Computed properties of Y2Sc4AlN7 (Imm2)

The starting structure is that of ScN (Fm-3m), with 2/7 of the Sc replaced by Y and 1/7 of the Sc replaced by Al in one ordered arrangement.

Structure relaxed by PBE in the program VASP. Relaxed separately: the machine-learned potential PET-OMAD-S.

Computing times, on virtual CPUs of a shared server
Method | k-points | One run
PBE (VASP) | 7×7×7 | 3.5 min on 4 CPUs
PET-OMAD-S | n/a | under 1 s on 1 CPU
One run is the wall time to compute the 14-atom cell from scratch, at fixed geometry with those k-points, plus any analysis of its bands, orbitals and charges, which differs between methods.

A machine-learned potential finds that this structure, once disturbed, distorts and gains at least 8 meV per atom.

The crystal is orthorhombic, Imm2 (No. 44), with a = 3.233 Å, b = 4.634 Å, c = 22.690 Å. Its sites are N 2b (0, 1/2, 0.0072), 2b (1/2, 0, 0.0653), 2b (0, 1/2, 0.1426), 2b (1/2, 0, 0.2062), 2b (0, 1/2, 0.2862), 2b (1/2, 0, 0.3581), 2b (0, 1/2, 0.4344); Al 2a (0, 0, 0.0036); Sc 2a (0, 0, 0.5714), 2a (0, 0, 0.1388), 2a (0, 0, 0.7101), 2a (0, 0, 0.8588); Y 2a (0, 0, 0.2837), 2a (0, 0, 0.4335). Y has 6 N at 2.32 to 2.39 Å; Sc has 6 N at 2.18 to 2.37 Å; Al has 6 N at 2.14 to 2.32 Å.

Property | PBE | PET-OMAD-S
Band gap (eV) | 0.22 | n/a
Formation energy (eV/atom) | −1.630 | −1.801
Volume per atom (Å³) | 12.14 | 11.75

At 0 K, PET-OMAD-S finds it unstable, with imaginary vibration at the zone centre (down to 215i cm⁻¹).